Relaxed structures: ZrAg2

In ZrAg2, one Zr atom in 9 was replaced by Ti or Ta. All runs used one cell of 27 atoms, in which the atoms and the lattice relaxed.

ZrAg2 (I4/mmm), relaxed in r2SCAN:
{"group": "I4/mmm", "cell": {"a": 3.541, "c": 9.018}, "sites": [["Ag", "4e", 0, 0, 0.3272], ["Zr", "2a", 0, 0, 0]]}

ZrAg2 (I4/mmm), relaxed in HSE06:
{"group": "I4/mmm", "cell": {"a": 3.553, "c": 9.003}, "sites": [["Ag", "4e", 0, 0, 0.3279], ["Zr", "2a", 0, 0, 0]]}

ZrAg2 (I4/mmm), relaxed in HSEsol:
{"group": "I4/mmm", "cell": {"a": 3.516, "c": 8.891}, "sites": [["Ag", "4e", 0, 0, 0.3275], ["Zr", "2a", 0, 0, 0]]}

Ti substituting for Zr in ZrAg2 (I4/mmm), 1 in 9, spin-polarized, relaxed in r2SCAN:
{"group": "I4/mmm", "cell": {"a": 10.584, "c": 9.014}, "sites": [["Ag", "4e", 0, 0, 0.3233], ["Ag", "16m", 0.1654, 0.1654, 0.1706], ["Ag", "16n", 0, 0.3339, 0.3282], ["Ti", "2a", 0, 0, 0], ["Zr", "8h", 0.1659, 0.1659, 0.5], ["Zr", "8i", 0, 0.3319, 0]]}

Ti substituting for Zr in ZrAg2 (I4/mmm), 1 in 9, spin-polarized, relaxed in PBEsol:
{"group": "I4/mmm", "cell": {"a": 10.507, "c": 8.86}, "sites": [["Ag", "4e", 0, 0, 0.3222], ["Ag", "16m", 0.1657, 0.1657, 0.1702], ["Ag", "16n", 0, 0.334, 0.3284], ["Ti", "2a", 0, 0, 0], ["Zr", "8h", 0.1657, 0.1657, 0.5], ["Zr", "8i", 0, 0.3314, 0]]}

Ta substituting for Zr in ZrAg2 (I4/mmm), 1 in 9, relaxed in r2SCAN:
{"group": "I4/mmm", "cell": {"a": 10.559, "c": 9.028}, "sites": [["Ag", "4e", 0, 0, 0.3206], ["Ag", "16m", 0.1664, 0.1664, 0.1739], ["Ag", "16n", 0, 0.3365, 0.3297], ["Ta", "2a", 0, 0, 0], ["Zr", "8h", 0.1658, 0.1658, 0.5], ["Zr", "8i", 0, 0.3267, 0]]}

Ta substituting for Zr in ZrAg2 (I4/mmm), 1 in 9, relaxed in PBEsol:
{"group": "I4/mmm", "cell": {"a": 10.484, "c": 8.9}, "sites": [["Ag", "4e", 0, 0, 0.3223], ["Ag", "16m", 0.1662, 0.1662, 0.1731], ["Ag", "16n", 0, 0.3359, 0.3296], ["Ta", "2a", 0, 0, 0], ["Zr", "8h", 0.166, 0.166, 0.5], ["Zr", "8i", 0, 0.3281, 0]]}

Ta substituting for Zr in ZrAg2 (I4/mmm), 1 in 9, relaxed in HSE06:
{"group": "I4/mmm", "cell": {"a": 10.593, "c": 9.015}, "sites": [["Ag", "4e", 0, 0, 0.321], ["Ag", "16m", 0.1666, 0.1666, 0.173], ["Ag", "16n", 0, 0.3366, 0.3303], ["Ta", "2a", 0, 0, 0], ["Zr", "8h", 0.1655, 0.1655, 0.5], ["Zr", "8i", 0, 0.3267, 0]]}

Ta substituting for Zr in ZrAg2 (I4/mmm), 1 in 9, relaxed in HSEsol:
{"group": "I4/mmm", "cell": {"a": 10.485, "c": 8.902}, "sites": [["Ag", "4e", 0, 0, 0.3209], ["Ag", "16m", 0.1666, 0.1666, 0.1734], ["Ag", "16n", 0, 0.3365, 0.3298], ["Ta", "2a", 0, 0, 0], ["Zr", "8h", 0.1656, 0.1656, 0.5], ["Zr", "8i", 0, 0.3271, 0]]}
